Tetragonal Pb5S2SeTe2 from first principles

The starting structure is that of PbS (Fm-3m), with 1/5 of the S replaced by Se and 2/5 of the S replaced by Te in one ordered arrangement.

VASP relaxed the cell in PBE, with PBE PAW potentials (S, Se, Te, Pb_d), a 500 eV cutoff, Gaussian smearing of 0.1 eV. A copy was also relaxed with the machine-learned potential MACE-MPA-0.

Computing times, on virtual CPUs of a shared server
Method | k-points | One run
PBE (VASP) | 7×7×7 | 4.7 min on 2 CPUs
MS2 (VASP) | 7×7×7 | 22 min on 6 CPUs
MACE-MPA-0 | n/a | under 1 s on 1 CPU
One run is the wall time to compute the 10-atom cell from scratch, at fixed geometry with those k-points, plus any analysis of its bands, orbitals and charges, which differs between methods.

A machine-learned potential finds that this structure, once disturbed, distorts and gains at least 8 meV per atom. Spin-orbit coupling is left out of the properties listed below, though the crystal holds Pb and Te. The formation energy's elemental references include the S8 molecule.

Band gap (eV): PBE gives 0.67
Formation energy (eV/atom): PBE gives −0.447, MACE-MPA-0 gives −0.460
Volume per atom (Å³): PBE gives 31.86, MACE-MPA-0 gives 31.73
Harmonic-mean electron mass (m_e): PBE gives 1.458

In PBE the gap is nearly direct; the valence edge is mainly Te p and Pb s. Local-orbital optB88-vdW in the program CP2K disagrees on the harmonic-mean electron mass, giving 0.952 m_e.

At 0 K, MACE-MPA-0 finds it unstable, with imaginary vibration at the zone centre (down to 81i cm⁻¹).

The crystal is tetragonal (I4mm). Its primitive cell in POSCAR format:
Pb5S2SeTe2
1.0
0 -4.4373 0
-4.4373 0 0
2.2187 -2.2187 -16.1793
S Se Te Pb
2 1 2 5
Direct
0.9007 0.0993 0.1987
0.1042 0.8958 0.7916
0.3063 0.6937 0.3874
0.7064 0.2936 0.5871
0.5044 0.4956 0.9912
0.9879 0.0121 0.0242
0.3953 0.6047 0.2095
0.8038 0.1962 0.3923
0.19 0.8099 0.6199
0.6009 0.3991 0.7982